Relaxed structures: PtAgBi6

In PtAgBi6, one Ag atom in 4 was replaced by Cd or Au. All runs used one cell of 32 atoms, in which the atoms and the lattice relaxed.

PtAgBi6 (R-3), relaxed in r2SCAN:
{"group": "R-3", "cell": {"a": 6.971, "c": 16.608}, "sites": [["Ag", "3b", 0, 0, 0.5], ["Bi", "18f", 0.0291, 0.7272, 0.7549], ["Pt", "3a", 0, 0, 0]]}

PtAgBi6 (R-3), relaxed in r2SCAN+SOC:
{"group": "R-3", "cell": {"a": 7.003, "c": 16.738}, "sites": [["Ag", "3b", 0, 0, 0.5], ["Bi", "18f", 0.0286, 0.6365, 0.4215], ["Pt", "3a", 0, 0, 0]]}

PtAgBi6 (R-3), relaxed in HISS:
{"group": "R-3", "cell": {"a": 6.941, "c": 16.455}, "sites": [["Ag", "3b", 0, 0, 0.5], ["Bi", "18f", 0.0315, 0.7296, 0.7551], ["Pt", "3a", 0, 0, 0]]}

PtAgBi6 (R-3), relaxed in HSE06:
{"group": "R-3", "cell": {"a": 7.014, "c": 16.038}, "sites": [["Ag", "3b", 0, 0, 0.5], ["Bi", "18f", 0.0242, 0.7272, 0.7523], ["Pt", "3a", 0, 0, 0]]}

Cd substituting for Ag in PtAgBi6 (R-3), 1 in 4, relaxed in r2SCAN:
{"group": "R-3", "cell": {"a": 13.982, "c": 16.685}, "sites": [["Ag", "9d", 0, 0.5, 0.5], ["Bi", "18f", 0.0143, 0.3184, 0.5781], ["Bi", "18f", 0.0153, 0.8641, 0.2456], ["Bi", "18f", 0.0181, 0.8135, 0.5809], ["Bi", "18f", 0.0285, 0.1803, 0.0892], ["Cd", "3b", 0, 0, 0.5], ["Pt", "3a", 0, 0, 0], ["Pt", "9e", 0, 0.5, 0]]}

Cd substituting for Ag in PtAgBi6 (R-3), 1 in 4, relaxed in PBEsol:
{"group": "R-3", "cell": {"a": 14.002, "c": 15.817}, "sites": [["Ag", "9d", 0, 0.5, 0.5], ["Bi", "18f", 0.0065, 0.3601, 0.2504], ["Bi", "18f", 0.0072, 0.8613, 0.2516], ["Bi", "18f", 0.0215, 0.8185, 0.5835], ["Bi", "18f", 0.0274, 0.1836, 0.0866], ["Cd", "3b", 0, 0, 0.5], ["Pt", "3a", 0, 0, 0], ["Pt", "9e", 0, 0.5, 0]]}

Cd substituting for Ag in PtAgBi6 (R-3), 1 in 4, relaxed in r2SCAN+SOC:
{"group": "R-3", "cell": {"a": 14.056, "c": 16.78}, "sites": [["Ag", "9d", 0, 0.5, 0.5], ["Bi", "18f", 0.0129, 0.3176, 0.5777], ["Bi", "18f", 0.0149, 0.8628, 0.246], ["Bi", "18f", 0.017, 0.8135, 0.5813], ["Bi", "18f", 0.0282, 0.1788, 0.0895], ["Cd", "3b", 0, 0, 0.5], ["Pt", "3a", 0, 0, 0], ["Pt", "9e", 0, 0.5, 0]]}

Cd substituting for Ag in PtAgBi6 (R-3), 1 in 4, relaxed in HISS:
{"group": "R-3", "cell": {"a": 13.925, "c": 16.516}, "sites": [["Ag", "9d", 0, 0.5, 0.5], ["Bi", "18f", 0.0145, 0.3173, 0.5779], ["Bi", "18f", 0.0164, 0.8653, 0.2455], ["Bi", "18f", 0.0179, 0.8131, 0.5809], ["Bi", "18f", 0.0298, 0.1804, 0.0892], ["Cd", "3b", 0, 0, 0.5], ["Pt", "3a", 0, 0, 0], ["Pt", "9e", 0, 0.5, 0]]}

Cd substituting for Ag in PtAgBi6 (R-3), 1 in 4, relaxed in HSE06:
{"group": "R-3", "cell": {"a": 14.052, "c": 16.167}, "sites": [["Ag", "9d", 0, 0.5, 0.5], ["Bi", "18f", 0.0118, 0.3624, 0.2477], ["Bi", "18f", 0.0123, 0.8639, 0.2488], ["Bi", "18f", 0.0195, 0.8149, 0.5824], ["Bi", "18f", 0.0292, 0.1817, 0.0879], ["Cd", "3b", 0, 0, 0.5], ["Pt", "3a", 0, 0, 0], ["Pt", "9e", 0, 0.5, 0]]}

Au substituting for Ag in PtAgBi6 (R-3), 1 in 4, relaxed in r2SCAN:
{"group": "R-3", "cell": {"a": 13.926, "c": 16.605}, "sites": [["Ag", "9d", 0, 0.5, 0.5], ["Au", "3b", 0, 0, 0.5], ["Bi", "18f", 0.0136, 0.863, 0.2452], ["Bi", "18f", 0.0156, 0.8222, 0.5795], ["Bi", "18f", 0.0156, 0.3177, 0.5776], ["Bi", "18f", 0.0312, 0.1823, 0.0881], ["Pt", "3a", 0, 0, 0], ["Pt", "9e", 0, 0.5, 0]]}

Au substituting for Ag in PtAgBi6 (R-3), 1 in 4, relaxed in PBEsol:
{"group": "R-3", "cell": {"a": 13.926, "c": 15.842}, "sites": [["Ag", "9d", 0, 0.5, 0.5], ["Au", "3b", 0, 0, 0.5], ["Bi", "18f", 0.0094, 0.8619, 0.2474], ["Bi", "18f", 0.01, 0.3627, 0.248], ["Bi", "18f", 0.0203, 0.8279, 0.5842], ["Bi", "18f", 0.0283, 0.1876, 0.0825], ["Pt", "3a", 0, 0, 0], ["Pt", "9e", 0, 0.5, 0]]}

Au substituting for Ag in PtAgBi6 (R-3), 1 in 4, relaxed in r2SCAN+SOC:
{"group": "R-3", "cell": {"a": 13.986, "c": 16.737}, "sites": [["Ag", "9d", 0, 0.5, 0.5], ["Au", "3b", 0, 0, 0.5], ["Bi", "18f", 0.0141, 0.3166, 0.5774], ["Bi", "18f", 0.0145, 0.8225, 0.5797], ["Bi", "18f", 0.015, 0.8624, 0.2445], ["Bi", "18f", 0.0301, 0.1813, 0.0877], ["Pt", "3a", 0, 0, 0], ["Pt", "9e", 0, 0.5, 0]]}

Au substituting for Ag in PtAgBi6 (R-3), 1 in 4, relaxed in HISS:
{"group": "R-3", "cell": {"a": 13.853, "c": 16.509}, "sites": [["Ag", "9d", 0, 0.5, 0.5], ["Au", "3b", 0, 0, 0.5], ["Bi", "18f", 0.0143, 0.8643, 0.2454], ["Bi", "18f", 0.015, 0.8216, 0.5788], ["Bi", "18f", 0.0156, 0.3158, 0.5769], ["Bi", "18f", 0.0334, 0.1817, 0.0891], ["Pt", "3a", 0, 0, 0], ["Pt", "9e", 0, 0.5, 0]]}

Au substituting for Ag in PtAgBi6 (R-3), 1 in 4, relaxed in HSE06:
{"group": "R-3", "cell": {"a": 13.978, "c": 16.15}, "sites": [["Ag", "9d", 0, 0.5, 0.5], ["Au", "3b", 0, 0, 0.5], ["Bi", "18f", 0.0129, 0.8637, 0.2461], ["Bi", "18f", 0.0144, 0.3652, 0.2461], ["Bi", "18f", 0.0174, 0.8246, 0.5816], ["Bi", "18f", 0.0311, 0.185, 0.0852], ["Pt", "3a", 0, 0, 0], ["Pt", "9e", 0, 0.5, 0]]}
